Relaxed structures: InSbSe2

In InSbSe2, every Se atom was replaced by S or Te. Each began in the structure of InSbSe2, and the atoms and the lattice relaxed within its symmetry.

InSbSe2 (C2/m), unstable to distortion according to a learned potential, relaxed in HSE06 (VASP):
{"group": "C2/m", "cell": {"a": 17.401, "b": 4.062, "c": 6.899, "beta": 92.79}, "sites": [["In", "2a", 0, 0, 0], ["In", "2d", 0, 0.5, 0.5], ["Sb", "4i", 0.2415, 0, 0.3506], ["Se", "4i", 0.0822, 0.5, 0.8334], ["Se", "4i", 0.09, 0, 0.3489]]}

InSbSe2 (C2/m), unstable to distortion according to a learned potential, relaxed in SOGGA (VASP):
{"group": "C2/m", "cell": {"a": 17.131, "b": 4.024, "c": 6.753, "beta": 90.02}, "sites": [["In", "2a", 0, 0, 0], ["In", "2d", 0, 0.5, 0.5], ["Sb", "4i", 0.2465, 0, 0.656], ["Se", "4i", 0.0866, 0.5, 0.1709], ["Se", "4i", 0.0898, 0, 0.6579]]}

InSbSe2 (C2/m), unstable to distortion according to a learned potential, relaxed in LDA (SIESTA):
{"group": "C2/m", "cell": {"a": 17.199, "b": 4.041, "c": 6.743, "beta": 90.81}, "sites": [["In", "2a", 0, 0, 0], ["In", "2d", 0, 0.5, 0.5], ["Sb", "4i", 0.2471, 0, 0.6572], ["Se", "4i", 0.0865, 0.5, 0.172], ["Se", "4i", 0.0887, 0, 0.6606]]}

InSbS2 (C2/m), unstable to distortion according to a learned potential, relaxed in SOGGA (VASP):
{"group": "C2/m", "cell": {"a": 16.358, "b": 3.91, "c": 6.373, "beta": 90.86}, "sites": [["In", "2a", 0, 0, 0], ["In", "2d", 0, 0.5, 0.5], ["S", "4i", 0.0856, 0.5, 0.8337], ["S", "4i", 0.0887, 0, 0.3473], ["Sb", "4i", 0.2446, 0, 0.3307]]}

InSbS2 (C2/m), unstable to distortion according to a learned potential, relaxed in LDA (SIESTA):
{"group": "C2/m", "cell": {"a": 16.403, "b": 3.929, "c": 6.36, "beta": 90.34}, "sites": [["In", "2a", 0, 0, 0], ["In", "2d", 0, 0.5, 0.5], ["S", "4i", 0.086, 0.5, 0.8334], ["S", "4i", 0.0877, 0, 0.346], ["Sb", "4i", 0.2455, 0, 0.3295]]}

InSbTe2 (C2/m), unstable to distortion according to a learned potential, relaxed in PBEsol (VASP):
{"group": "C2/m", "cell": {"a": 18.413, "b": 4.243, "c": 7.425, "beta": 90.91}, "sites": [["In", "2a", 0, 0, 0], ["In", "2d", 0, 0.5, 0.5], ["Sb", "4i", 0.2481, 0, 0.6371], ["Te", "4i", 0.0872, 0.5, 0.1771], ["Te", "4i", 0.0919, 0, 0.6642]]}

InSbTe2 (C2/m), unstable to distortion according to a learned potential, relaxed in SOGGA (VASP):
{"group": "C2/m", "cell": {"a": 18.337, "b": 4.214, "c": 7.36, "beta": 90.54}, "sites": [["In", "2a", 0, 0, 0], ["In", "2d", 0, 0.5, 0.5], ["Sb", "4i", 0.2485, 0, 0.6383], ["Te", "4i", 0.0879, 0.5, 0.1756], ["Te", "4i", 0.0919, 0, 0.6632]]}

InSbTe2 (C2/m), unstable to distortion according to a learned potential, relaxed in LDA (SIESTA):
{"group": "C2/m", "cell": {"a": 18.383, "b": 4.231, "c": 7.337, "beta": 91.29}, "sites": [["In", "2a", 0, 0, 0], ["In", "2d", 0, 0.5, 0.5], ["Sb", "4i", 0.2485, 0, 0.6396], ["Te", "4i", 0.0879, 0.5, 0.1761], ["Te", "4i", 0.091, 0, 0.666]]}

InSbS2 (C2/m), held on the lattice of InSbSe2, relaxed in HSE06 (VASP):
{"group": "C2/m", "cell": {"a": 17.409, "b": 4.062, "c": 6.899, "beta": 92.78}, "sites": [["In", "2a", 0, 0, 0], ["In", "2d", 0, 0.5, 0.5], ["S", "4i", 0.0704, 0.5, 0.8272], ["S", "4i", 0.0899, 0, 0.3544], ["Sb", "4i", 0.2343, 0, 0.352]]}

InSbS2 (C2/m), held on the lattice of InSbSe2, relaxed in PBEsol (VASP):
{"group": "C2/m", "cell": {"a": 17.2, "b": 4.047, "c": 6.809, "beta": 90.35}, "sites": [["In", "2a", 0, 0, 0], ["In", "2d", 0, 0.5, 0.5], ["S", "4i", 0.0748, 0.5, 0.179], ["S", "4i", 0.0894, 0, 0.6536], ["Sb", "4i", 0.2385, 0, 0.6531]]}

InSbS2 (C2/m), held on the lattice of InSbSe2, relaxed in r2SCAN (VASP):
{"group": "C2/m", "cell": {"a": 17.453, "b": 4.076, "c": 6.877, "beta": 92.77}, "sites": [["In", "2a", 0, 0, 0], ["In", "2d", 0, 0.5, 0.5], ["S", "4i", 0.0721, 0.5, 0.8283], ["S", "4i", 0.0892, 0, 0.3538], ["Sb", "4i", 0.2342, 0, 0.3499]]}

InSbS2 (C2/m), held on the lattice of InSbSe2, relaxed in SOGGA (VASP):
{"group": "C2/m", "cell": {"a": 17.131, "b": 4.025, "c": 6.753, "beta": 90.04}, "sites": [["In", "2a", 0, 0, 0], ["In", "2d", 0, 0.5, 0.5], ["S", "4i", 0.0755, 0.5, 0.8226], ["S", "4i", 0.0893, 0, 0.3469], ["Sb", "4i", 0.2386, 0, 0.3456]]}

InSbS2 (C2/m), held on the lattice of InSbSe2, relaxed in LDA (SIESTA):
{"group": "C2/m", "cell": {"a": 17.198, "b": 4.041, "c": 6.742, "beta": 90.79}, "sites": [["In", "2a", 0, 0, 0], ["In", "2d", 0, 0.5, 0.5], ["S", "4i", 0.0769, 0.5, 0.179], ["S", "4i", 0.0881, 0, 0.6559], ["Sb", "4i", 0.2403, 0, 0.6559]]}
